Relaxed structures: BiSb3Se2Te4

One point defect at a time was put into BiSb3Se2Te4: Bi-on-Se antisite (6-fold site); Te interstitial. The perfect cell has 30 atoms. Its lattice was held, and the atoms relaxed.

BiSb3Se2Te4 (Cm), relaxed in PBE+D3(BJ) (VASP):
{"group": "Cm", "cell": {"a": 7.304, "b": 4.217, "c": 19.7, "beta": 97.1}, "sites": [["Bi", "2a", 0.3014, 0.5, 0.4037], ["Sb", "2a", 0.1935, 0.5, 0.0836], ["Sb", "2a", 0.2049, 0, 0.6137], ["Sb", "2a", 0.3021, 0, 0.9046], ["Se", "2a", 0.3964, 0.5, 0.6878], ["Se", "2a", 0.4982, 0.5, 0.995], ["Te", "2a", 0.0047, 0.5, 0.5129], ["Te", "2a", 0.103, 0, 0.3101], ["Te", "2a", 0.1056, 0.5, 0.8161], ["Te", "2a", 0.3903, 0, 0.1726]]}

A neutral Bi-on-Se antisite (6-fold site) in BiSb3Se2Te4 (Cm), 30-atom cell, spin-polarized, relaxed in PBE+D3(BJ) (VASP):
30
Lattice="-6.3253 -3.6519 0 6.3253 -3.6519 0 2.1084 1.2173 19.5493" pbc="T T T"
Sb 0.013 -2.479 1.712
Sb -4.187 -2.417 1.72
Sb 4.185 -2.401 1.712
Te -0.001 -4.935 3.491
Te -2.056 -1.187 3.469
Te 2.051 -1.186 3.491
Te 0.004 0.002 6.04
Te 2.117 -3.653 6.06
Te -2.105 -3.644 6.06
Bi -4.226 -2.44 7.895
Bi 0.002 -2.431 7.884
Bi 4.221 -2.435 7.884
Te -0.003 -4.861 10.032
Te -2.117 -1.222 10.033
Te 2.114 -1.223 10.032
Sb -2.109 -3.656 11.996
Sb 2.104 -3.651 11.996
Sb 0.002 0.001 11.991
Se -4.223 -2.438 13.473
Se -0.008 -2.424 13.462
Se 4.222 -2.446 13.462
Te 0.06 -4.898 15.839
Te 2.113 -1.151 15.839
Te -2.168 -1.252 15.854
Sb -2.083 -3.676 17.587
Sb 2.1 -3.618 17.587
Sb -0.023 -0.013 17.585
Bi -4.216 -2.434 19.44
Se -0.003 -2.431 19.469
Se 4.218 -2.439 19.469

A neutral Te interstitial in BiSb3Se2Te4 (Cm), 30-atom cell, relaxed in PBE+D3(BJ) (VASP):
31
Lattice="-6.3253 -3.6519 0 6.3253 -3.6519 0 2.1084 1.2173 19.5493" pbc="T T T"
Sb 1.979 -6.064 1.284
Sb 3.987 -2.474 1.268
Sb -0.13 -2.215 1.357
Te 3.91 -4.806 3.057
Te 2.275 -1.017 3.08
Te -0.239 -5.99 3.329
Te 0.395 -3.386 3.916
Te -2.041 -3.75 6.285
Te 2.331 -3.758 6.411
Te 0.083 -0.146 6.353
Bi -4.111 -2.586 8.143
Bi 0.096 -2.572 8.111
Bi 4.362 -2.503 8.19
Te -2.038 -1.304 10.211
Te 2.173 -1.3 10.221
Te 0.098 -4.93 10.262
Sb -2.04 -3.715 12.117
Sb 2.179 -3.718 12.139
Sb 0.063 -0.075 12.124
Se -4.18 -2.477 13.561
Se 0.051 -2.48 13.573
Se 4.266 -2.48 13.576
Te -0.087 -4.848 15.768
Te 4.15 -4.849 15.781
Te 2.044 -1.154 15.801
Sb -2.195 -3.6 17.484
Sb 2 -3.615 17.459
Sb 6.231 -3.62 17.463
Se 2.013 -6.014 19.133
Se 3.997 -2.37 19.217
Se 0.005 -2.351 19.275
